Relaxed structures: CaSi2

The outermost plane of Ca on both faces of a (11-20) film of CaSi2 was replaced by Sr, Y or Ba. The film has 12 atoms in its cell. They relaxed, at the in-plane lattice that an earlier step gave it.

A (11-20) film of CaSi2, about 8 Å thick, relaxed in PBE (GPAW):
12
Lattice="4.9265 0 0 0 6.7378 0 0 0 18.8424" pbc="T T F"
Si 2.46 1.203 6.236
Si 2.466 5.535 6.236
Ca 0 3.369 6.34
Ca 0 0 8.143
Si 2.477 2.184 8.37
Si 2.45 4.554 8.37
Si 2.45 1.185 10.473
Si 2.477 5.553 10.473
Ca 0 3.369 10.7
Ca 0 0 12.502
Si 2.466 2.166 12.607
Si 2.46 4.572 12.607

A (11-20) film of CaSi2, about 8 Å thick, with Sr for the outermost Ca, relaxed in PBE (GPAW):
12
Lattice="4.9265 0 0 0 6.7378 0 0 0 19.3601" pbc="T T F"
Sr 0 3.369 6.421
Si 2.455 1.177 6.513
Si 2.471 5.561 6.513
Ca 0 0 8.474
Si 2.518 2.187 8.629
Si 2.408 4.551 8.629
Si 2.408 1.182 10.731
Si 2.518 5.555 10.731
Ca 0 3.369 10.886
Si 2.471 2.192 12.847
Si 2.455 4.546 12.847
Sr 0 0 12.939

A (11-20) film of CaSi2, about 8 Å thick, with Y for the outermost Ca, relaxed in PBE (GPAW):
12
Lattice="4.9265 0 0 0 6.7378 0 0 0 19.3601" pbc="T T F"
Si 2.285 1.219 6.534
Si 2.641 5.519 6.534
Y 0 3.369 6.917
Ca 0 0 8.469
Si 2.739 2.212 8.65
Si 2.187 4.526 8.65
Si 2.187 1.157 10.71
Si 2.739 5.58 10.71
Ca 0 3.369 10.891
Y 0 0 12.443
Si 2.641 2.15 12.826
Si 2.285 4.588 12.826

A (11-20) film of CaSi2, about 8 Å thick, with Ba for the outermost Ca, relaxed in PBE (GPAW):
12
Lattice="4.9265 0 0 0 6.7378 0 0 0 19.3601" pbc="T T F"
Ba 0 3.369 6.248
Si 2.446 1.151 6.559
Si 2.48 5.587 6.559
Ca 0 0 8.595
Si 2.683 2.204 8.648
Si 2.244 4.533 8.648
Si 2.244 1.164 10.712
Si 2.683 5.573 10.712
Ca 0 3.369 10.765
Si 2.48 2.218 12.801
Si 2.446 4.52 12.801
Ba 0 0 13.112
